Relaxed structures: TaWS2Se2

Biaxial strain was applied to TaWS2Se2 in the (0001) plane. Positive strain is tensile. The atoms and the rest of the lattice relaxed, so that the only stress is the imposed one.

TaWS2Se2 (P3m1), -0.8% biaxial strain in the (0001) plane, relaxed in PBE+D3(BJ) (VASP):
{"group": "P3m1", "cell": {"a": 3.263, "c": 12.379}, "sites": [["S", "1a", 0, 0, 0.1179], ["S", "1b", "1/3", "2/3", 0.6232], ["Se", "1a", 0, 0, 0.3856], ["Se", "1b", "1/3", "2/3", 0.8836], ["Ta", "1b", "1/3", "2/3", 0.2438], ["W", "1a", 0, 0, 0.7459]]}

TaWS2Se2 (P3m1), -1.6% biaxial strain in the (0001) plane, relaxed in PBE+D3(BJ) (VASP):
{"group": "P3m1", "cell": {"a": 3.237, "c": 12.407}, "sites": [["S", "1a", 0, 0, 0.1173], ["S", "1b", "1/3", "2/3", 0.6228], ["Se", "1a", 0, 0, 0.386], ["Se", "1b", "1/3", "2/3", 0.8842], ["Ta", "1b", "1/3", "2/3", 0.2437], ["W", "1a", 0, 0, 0.746]]}

TaWS2Se2 (P3m1), -2.4% biaxial strain in the (0001) plane, relaxed in PBE+D3(BJ) (VASP):
{"group": "P3m1", "cell": {"a": 3.211, "c": 12.438}, "sites": [["S", "1a", 0, 0, 0.1167], ["S", "1b", "1/3", "2/3", 0.6224], ["Se", "1a", 0, 0, 0.3864], ["Se", "1b", "1/3", "2/3", 0.8847], ["Ta", "1b", "1/3", "2/3", 0.2437], ["W", "1a", 0, 0, 0.7461]]}

TaWS2Se2 (P3m1), -2.4% biaxial strain in the (0001) plane, other dimensions held, relaxed in PBE+D3(BJ) (VASP):
{"group": "P3m1", "cell": {"a": 3.211, "c": 12.352}, "sites": [["S", "1a", 0, 0, 0.116], ["S", "1b", "1/3", "2/3", 0.6215], ["Se", "1a", 0, 0, 0.3873], ["Se", "1b", "1/3", "2/3", 0.8854], ["Ta", "1b", "1/3", "2/3", 0.2438], ["W", "1a", 0, 0, 0.7459]]}
